Relaxed structures: Mo4S3Se3Te2

The amount of Sb in Mo4S3Se3Te2 was varied, by putting it in place of one Mo atom (site 2 of 4) in cells of 36 and 12 atoms. In each cell the atoms and the lattice relaxed.

Mo4S3Se3Te2 (P3m1), relaxed in r2SCAN+D3(BJ) (VASP):
{"group": "P3m1", "cell": {"a": 3.304, "c": 26.122}, "sites": [["Mo", "1b", "1/3", "2/3", 0.1186], ["Mo", "1b", "1/3", "2/3", 0.6385], ["Mo", "1c", "2/3", "1/3", 0.3581], ["Mo", "1c", "2/3", "1/3", 0.8871], ["S", "1b", "1/3", "2/3", 0.9444], ["S", "1c", "2/3", "1/3", 0.0606], ["S", "1c", "2/3", "1/3", 0.1765], ["Se", "1b", "1/3", "2/3", 0.2952], ["Se", "1b", "1/3", "2/3", 0.8232], ["Se", "1c", "2/3", "1/3", 0.7014], ["Te", "1b", "1/3", "2/3", 0.4308], ["Te", "1c", "2/3", "1/3", 0.5658]]}

Mo4S3Se3Te2 (P3m1), relaxed in rev-vdW-DF2 (VASP):
{"group": "P3m1", "cell": {"a": 3.305, "c": 26.115}, "sites": [["Mo", "1b", "1/3", "2/3", 0.1186], ["Mo", "1b", "1/3", "2/3", 0.6382], ["Mo", "1c", "2/3", "1/3", 0.3583], ["Mo", "1c", "2/3", "1/3", 0.8871], ["S", "1b", "1/3", "2/3", 0.945], ["S", "1c", "2/3", "1/3", 0.0602], ["S", "1c", "2/3", "1/3", 0.1771], ["Se", "1b", "1/3", "2/3", 0.2946], ["Se", "1b", "1/3", "2/3", 0.8225], ["Se", "1c", "2/3", "1/3", 0.7019], ["Te", "1b", "1/3", "2/3", 0.4318], ["Te", "1c", "2/3", "1/3", 0.5647]]}

Mo4S3Se3Te2 (P3m1), relaxed in optB88-vdW (SIESTA):
{"group": "P3m1", "cell": {"a": 3.356, "c": 26.514}, "sites": [["Mo", "1b", "1/3", "2/3", 0.1179], ["Mo", "1b", "1/3", "2/3", 0.6388], ["Mo", "1c", "2/3", "1/3", 0.3571], ["Mo", "1c", "2/3", "1/3", 0.8887], ["S", "1b", "1/3", "2/3", 0.9458], ["S", "1c", "2/3", "1/3", 0.0601], ["S", "1c", "2/3", "1/3", 0.1757], ["Se", "1b", "1/3", "2/3", 0.2937], ["Se", "1b", "1/3", "2/3", 0.8243], ["Se", "1c", "2/3", "1/3", 0.7021], ["Te", "1b", "1/3", "2/3", 0.4302], ["Te", "1c", "2/3", "1/3", 0.5657]]}

Sb substituting for Mo (site 2 of 4) in Mo4S3Se3Te2 (P3m1), 8.33% Sb, spin-polarized, relaxed in r2SCAN+D3(BJ) (VASP):
{"group": "P31m", "cell": {"a": 5.83, "c": 25.844}, "sites": [["Mo", "1a", 0, 0, 0.6386], ["Mo", "2b", "1/3", "2/3", 0.119], ["Mo", "2b", "1/3", "2/3", 0.6386], ["Mo", "3c", 0, 0.3331, 0.3576], ["Mo", "3c", 0, 0.3333, 0.8873], ["S", "1a", 0, 0, 0.9447], ["S", "2b", "1/3", "2/3", 0.9444], ["S", "3c", 0, 0.3669, 0.1784], ["S", "3c", 0, 0.368, 0.0592], ["Sb", "1a", 0, 0, 0.1182], ["Se", "1a", 0, 0, 0.2946], ["Se", "1a", 0, 0, 0.8235], ["Se", "2b", "1/3", "2/3", 0.295], ["Se", "2b", "1/3", "2/3", 0.8235], ["Se", "3c", 0, 0.3333, 0.7013], ["Te", "1a", 0, 0, 0.43], ["Te", "2b", "1/3", "2/3", 0.43], ["Te", "3c", 0, 0.3333, 0.5661]]}

Sb substituting for Mo (site 2 of 4) in Mo4S3Se3Te2 (P3m1), 8.33% Sb, spin-polarized, relaxed in rev-vdW-DF2 (VASP):
{"group": "P31m", "cell": {"a": 5.834, "c": 25.781}, "sites": [["Mo", "1a", 0, 0, 0.6383], ["Mo", "2b", "1/3", "2/3", 0.1192], ["Mo", "2b", "1/3", "2/3", 0.6383], ["Mo", "3c", 0, 0.3331, 0.3573], ["Mo", "3c", 0, 0.3332, 0.8878], ["S", "1a", 0, 0, 0.9458], ["S", "2b", "1/3", "2/3", 0.9454], ["S", "3c", 0, 0.3689, 0.1795], ["S", "3c", 0, 0.3703, 0.0585], ["Sb", "1a", 0, 0, 0.1182], ["Se", "1a", 0, 0, 0.2934], ["Se", "1a", 0, 0, 0.8231], ["Se", "2b", "1/3", "2/3", 0.2939], ["Se", "2b", "1/3", "2/3", 0.8231], ["Se", "3c", 0, 0.3333, 0.7019], ["Te", "1a", 0, 0, 0.4308], ["Te", "2b", "1/3", "2/3", 0.4307], ["Te", "3c", 0, 0.3333, 0.5648]]}

Sb substituting for Mo (site 2 of 4) in Mo4S3Se3Te2 (P3m1), 8.33% Sb, spin-polarized, relaxed in optB88-vdW (SIESTA):
{"group": "P31m", "cell": {"a": 5.935, "c": 26.212}, "sites": [["Mo", "1a", 0, 0, 0.6388], ["Mo", "2b", "1/3", "2/3", 0.1183], ["Mo", "2b", "1/3", "2/3", 0.6388], ["Mo", "3c", 0, 0.3328, 0.3566], ["Mo", "3c", 0, 0.3331, 0.8891], ["S", "1a", 0, 0, 0.9464], ["S", "2b", "1/3", "2/3", 0.9458], ["S", "3c", 0, 0.374, 0.178], ["S", "3c", 0, 0.3755, 0.0581], ["Sb", "1a", 0, 0, 0.1173], ["Se", "1a", 0, 0, 0.293], ["Se", "1a", 0, 0, 0.8247], ["Se", "2b", "1/3", "2/3", 0.2937], ["Se", "2b", "1/3", "2/3", 0.8247], ["Se", "3c", 0, 0.3333, 0.7019], ["Te", "1a", 0, 0, 0.4295], ["Te", "2b", "1/3", "2/3", 0.4293], ["Te", "3c", 0, 0.3334, 0.566]]}

Sb substituting for Mo (site 2 of 4) in Mo4S3Se3Te2 (P3m1), 25% Sb, relaxed in r2SCAN+D3(BJ) (VASP):
12
Lattice="3.4004 0 0 -1.7002 2.9448 0 0 0 26.2149" pbc="T T T"
S 1.7 0.982 1.39
Sb 0 1.963 3.117
S 1.7 0.982 4.848
Se 0 1.963 7.898
Mo 1.7 0.982 9.508
Te 0 1.963 11.366
Te 1.7 0.982 14.874
Mo 0 1.963 16.735
Se 1.7 0.982 18.343
Se 0 1.963 21.489
Mo 1.7 0.982 23.127
S 0 1.963 24.596

Sb substituting for Mo (site 2 of 4) in Mo4S3Se3Te2 (P3m1), 25% Sb, relaxed in rev-vdW-DF2 (VASP):
12
Lattice="3.4048 0 0 -1.7024 2.9487 0 0 0 26.1897" pbc="T T T"
S 1.702 0.983 1.354
Sb 0 1.966 3.116
S 1.702 0.983 4.885
Se 0 1.966 7.881
Mo 1.702 0.983 9.507
Te 0 1.966 11.384
Te 1.702 0.983 14.833
Mo 0 1.966 16.712
Se 1.702 0.983 18.338
Se 0 1.966 21.445
Mo 1.702 0.983 23.102
S 0 1.966 24.58

Sb substituting for Mo (site 2 of 4) in Mo4S3Se3Te2 (P3m1), 25% Sb, relaxed in optB88-vdW (SIESTA):
12
Lattice="3.4692 0 0 -1.7346 3.0044 0 0 0 26.5492" pbc="T T T"
S 1.735 1.001 1.343
Sb 0 2.003 3.137
S 1.735 1.001 4.936
Se 0 2.003 7.974
Mo 1.735 1.001 9.616
Te 0 2.003 11.506
Te 1.735 1.001 15.062
Mo 0 2.003 16.954
Se 1.735 1.001 18.595
Se 0 2.003 21.78
Mo 1.735 1.001 23.456
S 0 2.003 24.937
